Relaxed structures: La3NbO7

In La3NbO7, one La atom in 12 (4-fold site) was replaced by Sc or Ce. All runs used one cell of 44 atoms, in which the atoms and the lattice relaxed.

La3NbO7 (Cmcm), relaxed in PBEsol:
{"group": "Cmcm", "cell": {"a": 11.102, "b": 7.489, "c": 7.74}, "sites": [["La", "4a", 0, 0, 0], ["La", "8g", 0.2254, 0.3007, 0.25], ["Nb", "4b", 0, 0.5, 0], ["O", "4c", 0, 0.4345, 0.25], ["O", "8g", 0.1296, 0.0254, 0.25], ["O", "16h", 0.125, 0.3131, 0.5342]]}

La3NbO7 (Cmcm), relaxed in PBE0:
{"group": "Cmcm", "cell": {"a": 11.141, "b": 7.574, "c": 7.77}, "sites": [["La", "4a", 0, 0, 0], ["La", "8g", 0.2263, 0.2972, 0.25], ["Nb", "4b", 0, 0.5, 0], ["O", "4c", 0, 0.4382, 0.25], ["O", "8g", 0.1305, 0.0234, 0.25], ["O", "16h", 0.1241, 0.3155, 0.5317]]}

Sc substituting for La (4-fold site) in La3NbO7 (Cmcm), 1 in 12, relaxed in PBEsol:
{"group": "C2/m", "cell": {"a": 17.002, "b": 11.034, "c": 7.562, "beta": 116.35}, "sites": [["La", "2d", 0, 0.5, 0.5], ["La", "4i", 0.2442, 0, 0.2162], ["La", "8j", 0.1225, 0.2237, 0.42], ["La", "8j", 0.1233, 0.2725, 0.9268], ["Nb", "2b", 0, 0.5, 0], ["Nb", "2c", 0, 0, 0.5], ["Nb", "4i", 0.2497, 0, 0.7542], ["O", "4i", 0.1242, 0.5, 0.0484], ["O", "4i", 0.1265, 0, 0.554], ["O", "8j", 0.0193, 0.3748, 0.2044], ["O", "8j", 0.0202, 0.1269, 0.6984], ["O", "8j", 0.1082, 0.1217, 0.132], ["O", "8j", 0.127, 0.3684, 0.6519], ["O", "8j", 0.2293, 0.3649, 0.3844], ["O", "8j", 0.2316, 0.1208, 0.9367], ["Sc", "2a", 0, 0, 0]]}

Sc substituting for La (4-fold site) in La3NbO7 (Cmcm), 1 in 12, relaxed in r2SCAN:
{"group": "C2/m", "cell": {"a": 17.12, "b": 11.12, "c": 7.629, "beta": 116.42}, "sites": [["La", "2d", 0, 0.5, 0.5], ["La", "4i", 0.2443, 0, 0.2156], ["La", "8j", 0.1223, 0.224, 0.4193], ["La", "8j", 0.1232, 0.2718, 0.926], ["Nb", "2b", 0, 0.5, 0], ["Nb", "2c", 0, 0, 0.5], ["Nb", "4i", 0.2499, 0, 0.7536], ["O", "4i", 0.1242, 0.5, 0.0499], ["O", "4i", 0.1265, 0, 0.5559], ["O", "8j", 0.019, 0.3754, 0.2027], ["O", "8j", 0.0199, 0.1262, 0.6969], ["O", "8j", 0.1077, 0.1217, 0.1313], ["O", "8j", 0.1269, 0.3679, 0.6517], ["O", "8j", 0.2298, 0.3662, 0.3857], ["O", "8j", 0.2319, 0.1205, 0.935], ["Sc", "2a", 0, 0, 0]]}

Sc substituting for La (4-fold site) in La3NbO7 (Cmcm), 1 in 12, relaxed in PBE0:
{"group": "C2/m", "cell": {"a": 17.111, "b": 11.055, "c": 7.666, "beta": 116.6}, "sites": [["La", "2d", 0, 0.5, 0.5], ["La", "4i", 0.2443, 0, 0.2112], ["La", "8j", 0.1224, 0.2244, 0.416], ["La", "8j", 0.123, 0.2713, 0.9222], ["Nb", "2b", 0, 0.5, 0], ["Nb", "2c", 0, 0, 0.5], ["Nb", "4i", 0.25, 0.5, 0.2463], ["O", "4i", 0.1241, 0.5, 0.052], ["O", "4i", 0.1267, 0, 0.5596], ["O", "8j", 0.0182, 0.3756, 0.2009], ["O", "8j", 0.0185, 0.1261, 0.6946], ["O", "8j", 0.1078, 0.1221, 0.1292], ["O", "8j", 0.1267, 0.3672, 0.6496], ["O", "8j", 0.2307, 0.366, 0.3836], ["O", "8j", 0.2329, 0.1202, 0.9364], ["Sc", "2a", 0, 0, 0]]}

Sc substituting for La (4-fold site) in La3NbO7 (Cmcm), 1 in 12, relaxed in HSE06:
{"group": "C2/m", "cell": {"a": 17.112, "b": 11.051, "c": 7.669, "beta": 116.61}, "sites": [["La", "2d", 0, 0.5, 0.5], ["La", "4i", 0.2443, 0, 0.2107], ["La", "8j", 0.1225, 0.2245, 0.4158], ["La", "8j", 0.1229, 0.2712, 0.9219], ["Nb", "2b", 0, 0.5, 0], ["Nb", "2c", 0, 0, 0.5], ["Nb", "4i", 0.2499, 0.5, 0.2462], ["O", "4i", 0.1241, 0.5, 0.0521], ["O", "4i", 0.1267, 0, 0.56], ["O", "8j", 0.0182, 0.3756, 0.2008], ["O", "8j", 0.0184, 0.1261, 0.6945], ["O", "8j", 0.1078, 0.1222, 0.129], ["O", "8j", 0.1267, 0.3672, 0.6494], ["O", "8j", 0.2307, 0.3659, 0.3834], ["O", "8j", 0.233, 0.1202, 0.9366], ["Sc", "2a", 0, 0, 0]]}

Ce substituting for La (4-fold site) in La3NbO7 (Cmcm), 1 in 12, spin-polarized, relaxed in PBEsol:
{"group": "C2/m", "cell": {"a": 17.157, "b": 11.089, "c": 7.506, "beta": 115.94}, "sites": [["Ce", "2a", 0, 0, 0], ["La", "2d", 0, 0.5, 0.5], ["La", "4i", 0.2484, 0, 0.228], ["La", "8j", 0.1244, 0.2254, 0.4245], ["La", "8j", 0.1246, 0.2747, 0.9268], ["Nb", "2b", 0, 0.5, 0], ["Nb", "2c", 0, 0, 0.5], ["Nb", "4i", 0.2499, 0.5, 0.2486], ["O", "4i", 0.1244, 0.5, 0.0542], ["O", "4i", 0.1257, 0, 0.5622], ["O", "8j", 0.017, 0.1248, 0.7047], ["O", "8j", 0.018, 0.3747, 0.2048], ["O", "8j", 0.1209, 0.1268, 0.1462], ["O", "8j", 0.1253, 0.3696, 0.651], ["O", "8j", 0.2313, 0.3701, 0.4022], ["O", "8j", 0.2332, 0.1224, 0.9327]]}

Ce substituting for La (4-fold site) in La3NbO7 (Cmcm), 1 in 12, spin-polarized, relaxed in r2SCAN:
{"group": "C2/m", "cell": {"a": 17.285, "b": 11.178, "c": 7.599, "beta": 116.08}, "sites": [["Ce", "2a", 0, 0, 0], ["La", "2d", 0, 0.5, 0.5], ["La", "4i", 0.2482, 0, 0.2248], ["La", "8j", 0.1244, 0.2259, 0.4232], ["La", "8j", 0.1247, 0.2741, 0.9259], ["Nb", "2b", 0, 0.5, 0], ["Nb", "2c", 0, 0, 0.5], ["Nb", "4i", 0.2498, 0.5, 0.2492], ["O", "4i", 0.1244, 0.5, 0.0546], ["O", "4i", 0.1258, 0, 0.5629], ["O", "8j", 0.0168, 0.1243, 0.7011], ["O", "8j", 0.0179, 0.3754, 0.202], ["O", "8j", 0.1229, 0.1289, 0.1481], ["O", "8j", 0.125, 0.3689, 0.6502], ["O", "8j", 0.2314, 0.3706, 0.3989], ["O", "8j", 0.2334, 0.1217, 0.9307]]}
